LaZrAs2 (R-3m)

LaZrAs2 was modelled from LaHfAs2 (R-3m) by replacing Hf by Zr.

The geometry is from r2SCAN (our DFT code, 500 eV cutoff) under symmetry constraints. Values from the hybrid HSE06 (our DFT code) follow a separate relaxation.

Computing times, on virtual CPUs of a shared AMD EPYC server
Method | k-points | One run
r2SCAN (our DFT code) | 11×11×11 | 60 s on 1 CPU
r2SCAN+rVV10 (our DFT code) | 11×11×11 | 36 s on 1 CPU
rMS-RPBEl (VASP) | 11×11×11 | not given
HSE06 (our DFT code) | 9×9×9 | 37 s on 8 CPUs
One run is the wall time to compute the 4-atom cell from scratch, at fixed geometry with those k-points, plus any analysis of its bands, orbitals and charges, which differs between methods.

The plasma energy is the unscreened one, from the bands' slopes on the Fermi surface, which was sampled on a fine grid of its own, and not on the k-mesh. It is not the plasmon's energy, which is shifted by transitions between bands. Among metals that have been measured, Drude fits to optical data mostly come within 10% of such values for simple and noble metals. They are up to about 40% lower for transition metals and their compounds, and lower still for strongly correlated ones. The mean over directions is a root mean square. The resistivity is only the part that phonons cause in a perfect, ordered crystal, by the Boltzmann equation with harmonic phonons and no thermal expansion. In tests, half of 74 compounds measured 1.1 to 2 times r2SCAN's value, or 1.2 to 2.1 times PBEsol's, in part from their defects. A quarter measured more, carbides often several times as much, and a few about a third less than was computed. The mean over directions is the inverse of the mean conductivity, and is near a polycrystal's value. HSE06 tends to make a metal's bands too wide and its moments too large, so a GGA is often nearer to measurement.

The crystal is trigonal (R-3m). Its primitive cell in extended XYZ format, in Å:
4
Lattice="-4.067 0 0 2.0335 -3.5222 0 2.0335 1.174 6.7972" pbc="T T T"
As 0 0 4.895
As 0 -2.348 1.902
La 0 0 0
Zr 2.034 -1.174 3.399

Property | Method and value
Formation energy (eV/atom) | r2SCAN gives −1.565, HSE06 gives −1.545
Volume per atom (Å³) | r2SCAN gives 24.34, HSE06 gives 24.04
Resistivity from phonons at 300 K (mean over directions), in μΩ cm | r2SCAN gives 26.3
Drude plasma energy (mean over directions), in eV | r2SCAN gives 4.23

It has no band gap in r2SCAN. It has none in HSE06 either.

At 0 K, r2SCAN finds no imaginary vibration in a supercell of 256 atoms.